Relaxed structures: BaCuNiF6

In BaCuNiF6, every Cu atom was replaced by Li, Na, K or Au. Each began in the structure of BaCuNiF6, and the atoms and the lattice relaxed within its symmetry.

BaNaNiF6 (C2), held on the lattice of BaCuNiF6, spin-polarized, relaxed in PBEsol (VASP):
{"group": "C2", "cell": {"a": 5.458, "b": 8.958, "c": 5.535, "beta": 92.07}, "sites": [["Ba", "2b", 0, 0.34, 0.5], ["F", "4c", 0.1473, 0.8111, 0.1855], ["F", "4c", 0.154, 0.5281, 0.1878], ["F", "4c", 0.228, 0.1607, 0.2341], ["Na", "2a", 0, 0.0145, 0], ["Ni", "2a", 0, 0.6681, 0]]}
